Relaxed structures: HfSnO4

In HfSnO4, every Sn atom was replaced by Si, Ge or Zr. Each began in the structure of HfSnO4, and the atoms and the lattice relaxed within its symmetry.

HfSiO4 (P-4m2), unstable to distortion according to a learned potential, relaxed in PBE (GPAW):
{"group": "P-4m2", "cell": {"a": 3.346, "c": 5.59}, "sites": [["Hf", "1a", 0, 0, 0], ["O", "2g", 0, 0.5, 0.1815], ["O", "2g", 0, 0.5, 0.6325], ["Si", "1c", 0.5, 0.5, 0.5]]}

HfGeO4 (P-4m2), held on the lattice of HfSnO4, relaxed in PBE (GPAW):
{"group": "P-4m2", "cell": {"a": 3.598, "c": 5.396}, "sites": [["Ge", "1c", 0.5, 0.5, 0.5], ["Hf", "1a", 0, 0, 0], ["O", "2g", 0, 0.5, 0.1727], ["O", "2g", 0, 0.5, 0.6594]]}
